Relaxed structures: In2Ga5Sb7

In In2Ga5Sb7, every Ga atom was replaced by B or Al. Each began in the structure of In2Ga5Sb7, and the atoms and the lattice relaxed within its symmetry.

In2Ga5Sb7 (R3m), relaxed in PBEsol:
{"group": "R3m", "cell": {"a": 4.41, "c": 75.501}, "sites": [["Ga", "3a", 0, 0, 0.2859], ["Ga", "3a", 0, 0, 0.5731], ["Ga", "3a", 0, 0, 0.7114], ["Ga", "3a", 0, 0, 0.8603], ["Ga", "3a", 0, 0, 0.9986], ["In", "3a", 0, 0, 0.1444], ["In", "3a", 0, 0, 0.4264], ["Sb", "3a", 0, 0, 0.1073], ["Sb", "3a", 0, 0, 0.2507], ["Sb", "3a", 0, 0, 0.3891], ["Sb", "3a", 0, 0, 0.5379], ["Sb", "3a", 0, 0, 0.6763], ["Sb", "3a", 0, 0, 0.8252], ["Sb", "3a", 0, 0, 0.9635]]}

In2Ga5Sb7 (R3m), relaxed in r2SCAN0+SOC:
{"group": "R3m", "cell": {"a": 4.381, "c": 75.656}, "sites": [["Ga", "3a", 0, 0, 0.2856], ["Ga", "3a", 0, 0, 0.5727], ["Ga", "3a", 0, 0, 0.7115], ["Ga", "3a", 0, 0, 0.8598], ["Ga", "3a", 0, 0, 0.9986], ["In", "3a", 0, 0, 0.1443], ["In", "3a", 0, 0, 0.4267], ["Sb", "3a", 0, 0, 0.1074], ["Sb", "3a", 0, 0, 0.2507], ["Sb", "3a", 0, 0, 0.3895], ["Sb", "3a", 0, 0, 0.5378], ["Sb", "3a", 0, 0, 0.6766], ["Sb", "3a", 0, 0, 0.825], ["Sb", "3a", 0, 0, 0.9637]]}

In2Ga5Sb7 (R3m), relaxed in HSE06:
{"group": "R3m", "cell": {"a": 4.425, "c": 75.967}, "sites": [["Ga", "3a", 0, 0, 0.2857], ["Ga", "3a", 0, 0, 0.5728], ["Ga", "3a", 0, 0, 0.7116], ["Ga", "3a", 0, 0, 0.8599], ["Ga", "3a", 0, 0, 0.9986], ["In", "3a", 0, 0, 0.1444], ["In", "3a", 0, 0, 0.4267], ["Sb", "3a", 0, 0, 0.1073], ["Sb", "3a", 0, 0, 0.2507], ["Sb", "3a", 0, 0, 0.3895], ["Sb", "3a", 0, 0, 0.5378], ["Sb", "3a", 0, 0, 0.6765], ["Sb", "3a", 0, 0, 0.825], ["Sb", "3a", 0, 0, 0.9636]]}

In2B5Sb7 (R3m), unstable to distortion according to a learned potential, relaxed in r2SCAN:
{"group": "R3m", "cell": {"a": 3.703, "c": 78.016}, "sites": [["B", "3a", 0, 0, 0.0079], ["B", "3a", 0, 0, 0.1247], ["B", "3a", 0, 0, 0.3024], ["B", "3a", 0, 0, 0.4189], ["B", "3a", 0, 0, 0.7134], ["In", "3a", 0, 0, 0.5892], ["In", "3a", 0, 0, 0.8562], ["Sb", "3a", 0, 0, 0.0371], ["Sb", "3a", 0, 0, 0.1537], ["Sb", "3a", 0, 0, 0.3315], ["Sb", "3a", 0, 0, 0.4482], ["Sb", "3a", 0, 0, 0.6259], ["Sb", "3a", 0, 0, 0.7426], ["Sb", "3a", 0, 0, 0.8984]]}

In2B5Sb7 (R3m), unstable to distortion according to a learned potential, relaxed in HSE06:
{"group": "R3m", "cell": {"a": 3.681, "c": 77.89}, "sites": [["B", "3a", 0, 0, 0.2865], ["B", "3a", 0, 0, 0.5811], ["B", "3a", 0, 0, 0.6974], ["B", "3a", 0, 0, 0.8754], ["B", "3a", 0, 0, 0.992], ["In", "3a", 0, 0, 0.1441], ["In", "3a", 0, 0, 0.4106], ["Sb", "3a", 0, 0, 0.1021], ["Sb", "3a", 0, 0, 0.2574], ["Sb", "3a", 0, 0, 0.3738], ["Sb", "3a", 0, 0, 0.5519], ["Sb", "3a", 0, 0, 0.6683], ["Sb", "3a", 0, 0, 0.8465], ["Sb", "3a", 0, 0, 0.9629]]}

In2Al5Sb7 (R3m), relaxed in PBEsol:
{"group": "R3m", "cell": {"a": 4.427, "c": 75.881}, "sites": [["Al", "3a", 0, 0, 0.0012], ["Al", "3a", 0, 0, 0.1403], ["Al", "3a", 0, 0, 0.2881], ["Al", "3a", 0, 0, 0.4273], ["Al", "3a", 0, 0, 0.7142], ["In", "3a", 0, 0, 0.5732], ["In", "3a", 0, 0, 0.8558], ["Sb", "3a", 0, 0, 0.0364], ["Sb", "3a", 0, 0, 0.1753], ["Sb", "3a", 0, 0, 0.3233], ["Sb", "3a", 0, 0, 0.4625], ["Sb", "3a", 0, 0, 0.6103], ["Sb", "3a", 0, 0, 0.7494], ["Sb", "3a", 0, 0, 0.8927]]}

In2Al5Sb7 (R3m), relaxed in r2SCAN:
{"group": "R3m", "cell": {"a": 4.443, "c": 76.245}, "sites": [["Al", "3a", 0, 0, 0.0012], ["Al", "3a", 0, 0, 0.1403], ["Al", "3a", 0, 0, 0.2882], ["Al", "3a", 0, 0, 0.4273], ["Al", "3a", 0, 0, 0.7143], ["In", "3a", 0, 0, 0.5732], ["In", "3a", 0, 0, 0.8558], ["Sb", "3a", 0, 0, 0.0364], ["Sb", "3a", 0, 0, 0.1752], ["Sb", "3a", 0, 0, 0.3233], ["Sb", "3a", 0, 0, 0.4624], ["Sb", "3a", 0, 0, 0.6104], ["Sb", "3a", 0, 0, 0.7494], ["Sb", "3a", 0, 0, 0.8927]]}

In2Al5Sb7 (R3m), relaxed in r2SCAN0+SOC:
{"group": "R3m", "cell": {"a": 4.41, "c": 75.909}, "sites": [["Al", "3a", 0, 0, 0.2857], ["Al", "3a", 0, 0, 0.5726], ["Al", "3a", 0, 0, 0.7119], ["Al", "3a", 0, 0, 0.8596], ["Al", "3a", 0, 0, 0.9988], ["In", "3a", 0, 0, 0.1441], ["In", "3a", 0, 0, 0.4268], ["Sb", "3a", 0, 0, 0.1073], ["Sb", "3a", 0, 0, 0.2506], ["Sb", "3a", 0, 0, 0.3898], ["Sb", "3a", 0, 0, 0.5375], ["Sb", "3a", 0, 0, 0.6768], ["Sb", "3a", 0, 0, 0.8247], ["Sb", "3a", 0, 0, 0.9637]]}

In2Al5Sb7 (R3m), relaxed in HSE06:
{"group": "R3m", "cell": {"a": 4.438, "c": 76.133}, "sites": [["Al", "3a", 0, 0, 0.2857], ["Al", "3a", 0, 0, 0.5727], ["Al", "3a", 0, 0, 0.7118], ["Al", "3a", 0, 0, 0.8597], ["Al", "3a", 0, 0, 0.9988], ["In", "3a", 0, 0, 0.1442], ["In", "3a", 0, 0, 0.4268], ["Sb", "3a", 0, 0, 0.1073], ["Sb", "3a", 0, 0, 0.2506], ["Sb", "3a", 0, 0, 0.3896], ["Sb", "3a", 0, 0, 0.5376], ["Sb", "3a", 0, 0, 0.6767], ["Sb", "3a", 0, 0, 0.8248], ["Sb", "3a", 0, 0, 0.9636]]}

In2Al5Sb7 (R3m), held on the lattice of In2Ga5Sb7, relaxed in PBEsol:
{"group": "R3m", "cell": {"a": 4.41, "c": 75.5}, "sites": [["Al", "3a", 0, 0, 0.2858], ["Al", "3a", 0, 0, 0.5727], ["Al", "3a", 0, 0, 0.7119], ["Al", "3a", 0, 0, 0.8597], ["Al", "3a", 0, 0, 0.9988], ["In", "3a", 0, 0, 0.1442], ["In", "3a", 0, 0, 0.4267], ["Sb", "3a", 0, 0, 0.1073], ["Sb", "3a", 0, 0, 0.2506], ["Sb", "3a", 0, 0, 0.3896], ["Sb", "3a", 0, 0, 0.5375], ["Sb", "3a", 0, 0, 0.6767], ["Sb", "3a", 0, 0, 0.8247], ["Sb", "3a", 0, 0, 0.9636]]}

In2Al5Sb7 (R3m), held on the lattice of In2Ga5Sb7, relaxed in r2SCAN:
{"group": "R3m", "cell": {"a": 4.424, "c": 75.96}, "sites": [["Al", "3a", 0, 0, 0.2857], ["Al", "3a", 0, 0, 0.5727], ["Al", "3a", 0, 0, 0.7118], ["Al", "3a", 0, 0, 0.8597], ["Al", "3a", 0, 0, 0.9988], ["In", "3a", 0, 0, 0.1442], ["In", "3a", 0, 0, 0.4267], ["Sb", "3a", 0, 0, 0.1073], ["Sb", "3a", 0, 0, 0.2506], ["Sb", "3a", 0, 0, 0.3896], ["Sb", "3a", 0, 0, 0.5376], ["Sb", "3a", 0, 0, 0.6767], ["Sb", "3a", 0, 0, 0.8248], ["Sb", "3a", 0, 0, 0.9636]]}

In2Al5Sb7 (R3m), held on the lattice of In2Ga5Sb7, relaxed in HSE06:
{"group": "R3m", "cell": {"a": 4.425, "c": 75.966}, "sites": [["Al", "3a", 0, 0, 0.0012], ["Al", "3a", 0, 0, 0.1403], ["Al", "3a", 0, 0, 0.2882], ["Al", "3a", 0, 0, 0.4273], ["Al", "3a", 0, 0, 0.7143], ["In", "3a", 0, 0, 0.5733], ["In", "3a", 0, 0, 0.8558], ["Sb", "3a", 0, 0, 0.0364], ["Sb", "3a", 0, 0, 0.1752], ["Sb", "3a", 0, 0, 0.3233], ["Sb", "3a", 0, 0, 0.4624], ["Sb", "3a", 0, 0, 0.6104], ["Sb", "3a", 0, 0, 0.7494], ["Sb", "3a", 0, 0, 0.8927]]}
